Crystal record: In3Ga3AlAs7 (R3m)

In3Ga3AlAs7 was modelled from In3Ga3AlSb7 (R3m; itself made from GaSb by substitution) by replacing Sb by As.

How was it computed?
VASP relaxed the cell in PBE, with PBE PAW potentials (Al, Ga_d, As, In_d), a 450 eV cutoff, Gaussian smearing of 0.02 eV. A copy was also relaxed with the machine-learned potential PET-MAD-S 1.6+D3(BJ).

Computing times, on virtual CPUs of a shared server
Method | k-points | One run
PBE (VASP) | 8×8×8 | 3.6 min on 6 CPUs
r2SCAN+D3(BJ) (VASP) | 8×8×8 | 23 min on 8 CPUs
PET-MAD-S 1.6+D3(BJ) | n/a | 1.1 s on 1 CPU
One run is the wall time to compute the 14-atom cell from scratch, at fixed geometry with those k-points, plus any analysis of its bands, orbitals and charges, which differs between methods.

Where are the atoms?
The crystal is trigonal (R3m). Its primitive cell in POSCAR format:
In3Ga3AlAs7
1.0
0 2.0989 -3.6353
0 4.1977 0
24.0451 -2.0989 -1.2118
Al Ga In As
1 3 3 7
Direct
0.4296 0.1407 0.7111
0.0005 0.999 0.9985
0.571 0.858 0.287
0.1416 0.7167 0.5751
0.2859 0.4282 0.1423
0.8564 0.2871 0.4307
0.7154 0.5692 0.8539
0.323 0.354 0.031
0.6055 0.7891 0.1836
0.8935 0.213 0.3195
0.176 0.6479 0.4719
0.4641 0.0718 0.6077
0.7525 0.495 0.7425
0.0349 0.9301 0.8952

Al has 4 As at 2.49 to 2.54 Å; In has 4 As at 2.62 to 2.68 Å; Ga has 4 As at 2.48 to 2.55 Å.

What does the calculation predict?
Property | PBE | PET-MAD-S 1.6+D3(BJ)
Formation energy (eV/atom) | −0.294 | −0.402
Volume per atom (Å³) | 26.21 | 24.84
Bulk modulus (GPa) | n/a | 62

It has no band gap in PBE.

What is known of its stability?
At 0 K, PET-MAD-S 1.6+D3(BJ) finds no imaginary vibration in a supercell of 56 atoms.